Trigonal AcFBrI from first principles

The starting structure is a calculated one from the Alexandria database (agm005189448).

Structure relaxed by r2SCAN+D3(BJ) in our DFT code. Also run on that structure: the hybrid HSE06+D3(BJ) (our DFT code). Relaxed separately: rVV10 (our DFT code) and r2SCAN+D3(BJ)+SOC (our DFT code).

Computing times, on virtual CPUs of a shared AMD EPYC server
Method | k-points | One run
r2SCAN+D3(BJ) (our DFT code) | 8×8×8 | 50 s on 1 CPU
rVV10 (our DFT code) | 8×8×8 | 56 s on 1 CPU
TASK (VASP) | 8×8×8 | not given
r2SCAN+D3(BJ)+SOC (our DFT code) | 8×8×8 | 1.8 min on 1 CPU
HSEsol (our DFT code) | 4×4×4 | 57 s on 2 CPUs
HSE06+D3(BJ) (our DFT code) | 4×4×4 | 64 s on 2 CPUs
One run is the wall time to compute the 4-atom cell from scratch, at fixed geometry with those k-points, plus any analysis of its bands, orbitals and charges, which differs between methods. Semilocal runs correct the energies, forces and stresses of HSEsol (our DFT code) and HSE06+D3(BJ) (our DFT code) for a coarse k-mesh, and a single run's time leaves them out.

The formation energy's elemental references include the Br2 molecule and the I2 molecule. The HSE06+D3(BJ) k-mesh is coarse, which can put its gap about 0.05 eV off.

Trigonal, R3m (No. 160, hexagonal axes), with a = 4.401 Å, c = 22.524 Å
F 3a (0, 0, 0.6673)
Br 3a (0, 0, 0.4205)
I 3a (0, 0, 0.2319)
Ac 3a (0, 0, 0.0003)

Property | Method and value
Band gap (eV) | r2SCAN+D3(BJ) gives 4.06, HSE06+D3(BJ) gives 4.56, rVV10 gives 3.32, r2SCAN+D3(BJ)+SOC gives 3.73
Formation energy (eV/atom) | r2SCAN+D3(BJ) gives −3.133, rVV10 gives −2.946, r2SCAN+D3(BJ)+SOC gives −3.122
Volume per atom (Å³) | r2SCAN+D3(BJ) gives 31.49, rVV10 gives 31.42, r2SCAN+D3(BJ)+SOC gives 31.45
Bulk modulus (GPa) | rVV10 gives 28
Harmonic-mean electron mass (m_e) | r2SCAN+D3(BJ) gives 0.698, HSE06+D3(BJ) gives 0.647, rVV10 gives 0.627, r2SCAN+D3(BJ)+SOC gives 0.701
Shear modulus (GPa) | rVV10 gives 14
Highest TO phonon at Γ (cm⁻¹) | rVV10 gives 268

In r2SCAN+D3(BJ) the gap is nearly direct; the valence edge is mainly I p; the conduction edge is mainly Ac d.

At 0 K, rVV10 finds no imaginary vibration at the zone centre.